Relaxed structures: Ge3Si

In Ge3Si, every Si atom was replaced by C or Sn. Each began in the structure of Ge3Si, and the atoms and the lattice relaxed within its symmetry.

Ge3C (P3m1), relaxed in PBE (GPAW):
{"group": "P3m1", "cell": {"a": 3.664, "c": 12.231}, "sites": [["C", "1a", 0, 0, 0.6095], ["C", "1b", "1/3", "2/3", 0.8239], ["Ge", "1a", 0, 0, 0.0738], ["Ge", "1a", 0, 0, 0.4455], ["Ge", "1a", 0, 0, 0.8707], ["Ge", "1b", "1/3", "2/3", 0.6582], ["Ge", "1c", "2/3", "1/3", 0.1591], ["Ge", "1c", "2/3", "1/3", 0.3592]]}
